Relaxed structures: Zr2CrIr2CuAl2

One point defect at a time was put into Zr2CrIr2CuAl2: Cr-on-Cu antisite; Cu-on-Ir antisite (site 1 of 2); Ir vacancy (site 2 of 2). The perfect cell has 32 atoms. Its lattice was held, and the atoms relaxed.

Zr2CrIr2CuAl2 (P-4m2), spin-polarized, relaxed in r2SCAN:
{"group": "P-4m2", "cell": {"a": 4.369, "c": 6.601}, "sites": [["Al", "2g", 0, 0.5, 0.7421], ["Cr", "1a", 0, 0, 0], ["Cu", "1c", 0.5, 0.5, 0.5], ["Ir", "1b", 0.5, 0.5, 0], ["Ir", "1d", 0, 0, 0.5], ["Zr", "2g", 0, 0.5, 0.2555]]}

Zr2CrIr2CuAl2 (P-4m2), spin-polarized, relaxed in PBEsol:
{"group": "P-4m2", "cell": {"a": 4.416, "c": 6.237}, "sites": [["Al", "2g", 0, 0.5, 0.75], ["Cr", "1a", 0, 0, 0], ["Cu", "1c", 0.5, 0.5, 0.5], ["Ir", "1b", 0.5, 0.5, 0], ["Ir", "1d", 0, 0, 0.5], ["Zr", "2g", 0, 0.5, 0.2506]]}

A neutral Cr-on-Cu antisite in Zr2CrIr2CuAl2 (P-4m2), 32-atom cell, spin-polarized, relaxed in r2SCAN:
{"group": "I-4m2", "cell": {"a": 8.737, "c": 13.201}, "sites": [["Al", "8i", 0, 0.2445, 0.3732], ["Al", "8i", 0, 0.2506, 0.8699], ["Cr", "2c", 0, 0.5, 0.25], ["Cr", "8g", 0.2497, 0.2497, 0], ["Cu", "2d", 0, 0.5, 0.75], ["Cu", "4e", 0, 0, 0.2539], ["Ir", "2a", 0, 0, 0], ["Ir", "2b", 0, 0, 0.5], ["Ir", "4f", 0, 0.5, 0.0038], ["Ir", "8h", 0.2483, 0.2517, 0.25], ["Zr", "8i", 0, 0.2452, 0.1269], ["Zr", "8i", 0, 0.2522, 0.6276]]}

A neutral Cr-on-Cu antisite in Zr2CrIr2CuAl2 (P-4m2), 32-atom cell, spin-polarized, relaxed in PBEsol:
{"group": "I-4m2", "cell": {"a": 8.832, "c": 12.473}, "sites": [["Al", "8i", 0, 0.2465, 0.3765], ["Al", "8i", 0, 0.2522, 0.8741], ["Cr", "2c", 0, 0.5, 0.25], ["Cr", "8g", 0.2498, 0.2498, 0.5], ["Cu", "2d", 0, 0.5, 0.75], ["Cu", "4e", 0, 0, 0.2528], ["Ir", "2a", 0, 0, 0], ["Ir", "2b", 0, 0, 0.5], ["Ir", "4f", 0, 0.5, 0.0031], ["Ir", "8h", 0.2471, 0.2529, 0.25], ["Zr", "8i", 0, 0.2464, 0.1247], ["Zr", "8i", 0, 0.2517, 0.6257]]}

A neutral Cu-on-Ir antisite (site 1 of 2) in Zr2CrIr2CuAl2 (P-4m2), 32-atom cell, spin-polarized, relaxed in r2SCAN:
{"group": "I-4m2", "cell": {"a": 8.737, "c": 13.201}, "sites": [["Al", "8i", 0, 0.2496, 0.8696], ["Al", "8i", 0, 0.2521, 0.3714], ["Cr", "8g", 0.2448, 0.2448, 0], ["Cu", "2b", 0, 0, 0.5], ["Cu", "2c", 0, 0.5, 0.25], ["Cu", "2d", 0, 0.5, 0.75], ["Cu", "4e", 0, 0, 0.2562], ["Ir", "2a", 0, 0, 0], ["Ir", "4f", 0, 0.5, 0.0017], ["Ir", "8h", 0.2476, 0.2524, 0.75], ["Zr", "8i", 0, 0.2475, 0.1296], ["Zr", "8i", 0, 0.2496, 0.625]]}

A neutral Cu-on-Ir antisite (site 1 of 2) in Zr2CrIr2CuAl2 (P-4m2), 32-atom cell, spin-polarized, relaxed in PBEsol:
{"group": "I-4m2", "cell": {"a": 8.832, "c": 12.473}, "sites": [["Al", "8i", 0, 0.2503, 0.3744], ["Al", "8i", 0, 0.2507, 0.8751], ["Cr", "8g", 0.2473, 0.2473, 0.5], ["Cu", "2a", 0, 0, 0], ["Cu", "2c", 0, 0.5, 0.25], ["Cu", "2d", 0, 0.5, 0.75], ["Cu", "4e", 0, 0, 0.2485], ["Ir", "2b", 0, 0, 0.5], ["Ir", "4f", 0, 0.5, 0.5003], ["Ir", "8h", 0.2476, 0.2524, 0.25], ["Zr", "8i", 0, 0.248, 0.1232], ["Zr", "8i", 0, 0.2491, 0.6262]]}

A neutral Ir vacancy (site 2 of 2) in Zr2CrIr2CuAl2 (P-4m2), 32-atom cell, spin-polarized, relaxed in r2SCAN:
{"group": "I-4m2", "cell": {"a": 8.737, "c": 13.201}, "sites": [["Al", "8i", 0, 0.2514, 0.3759], ["Al", "8i", 0, 0.2527, 0.8778], ["Cr", "2c", 0, 0.5, 0.25], ["Cr", "2d", 0, 0.5, 0.75], ["Cr", "4e", 0, 0, 0.246], ["Cu", "8g", 0.2457, 0.2457, 0], ["Ir", "2a", 0, 0, 0], ["Ir", "4f", 0, 0.5, 0.504], ["Ir", "8h", 0.2486, 0.2514, 0.75], ["Zr", "8i", 0, 0.234, 0.6154], ["Zr", "8i", 0, 0.2517, 0.122]]}

A neutral Ir vacancy (site 2 of 2) in Zr2CrIr2CuAl2 (P-4m2), 32-atom cell, spin-polarized, relaxed in PBEsol:
{"group": "I-4m2", "cell": {"a": 8.832, "c": 12.473}, "sites": [["Al", "8i", 0, 0.2506, 0.3751], ["Al", "8i", 0, 0.2563, 0.8711], ["Cr", "2c", 0, 0.5, 0.25], ["Cr", "2d", 0, 0.5, 0.75], ["Cr", "4e", 0, 0, 0.2524], ["Cu", "8g", 0.2441, 0.2441, 0.5], ["Ir", "2b", 0, 0, 0.5], ["Ir", "4f", 0, 0.5, 0.0045], ["Ir", "8h", 0.2464, 0.2536, 0.25], ["Zr", "8i", 0, 0.2321, 0.117], ["Zr", "8i", 0, 0.2526, 0.6254]]}
